CoNi2AgAl4 (Pmmm)

CoNi2AgAl4 was derived from CoNi2CuAl4 (Pmmm; itself made from NiAl by substitution) by replacing Cu by Ag.

Structure relaxed by PBEsol in the program GPAW. Also run on that structure: SCAN (VASP). Relaxed separately: the machine-learned potential SevenNet-l3i5 and PBE (VASP).

Computing times, on virtual CPUs of a shared server
Method | k-points | One run
PBEsol (GPAW) | 13×7×7 | 4.1 min on 8 CPUs
PBE (VASP) | 13×7×7 | not given
SCAN (VASP) | 13×7×7 | not given
SevenNet-l3i5 | n/a | under 1 s on 1 CPU
One run is the wall time to compute the 8-atom cell from scratch, at fixed geometry with those k-points, plus any analysis of its bands, orbitals and charges, which differs between methods.

The density of states is a broadened average over interpolated bands, and can be 20% or more from the value at the Fermi level itself. The spins were started parallel, and another order may lie lower.

Property | PBEsol | SevenNet-l3i5 | SCAN | PBE
Formation energy (eV/atom) | −0.462 | −0.506 | n/a | −0.447
Spin moment per atom (μB) | 0.06 | n/a | 0.14 | 0.08
Volume per atom (Å³) | 12.67 | 13.06 | n/a | 13.06
Bulk modulus (GPa) | n/a | 162 | n/a | n/a
Density of states at E_F (states/eV per atom) | 0.46 | n/a | 0.33 | 0.45

It has no band gap in PBEsol, and the states at the Fermi level are mainly Co d and Ni d. All-electron PBE in the program Elk has no result, as it failed a test of convergence. The force field EAM has no result, as it relaxes the crystal to another structure.

At 0 K, SevenNet-l3i5 finds no imaginary vibration in a supercell of 16 atoms.

Orthorhombic, Pmmm (No. 47), with a = 2.899 Å, b = 5.860 Å, c = 5.967 Å
Al 4v (1/2, 0.238, 0.232)
Co 1e (0, 1/2, 0)
Ni 1a (0, 0, 0), 1c (0, 0, 1/2)
Ag 1g (0, 1/2, 1/2)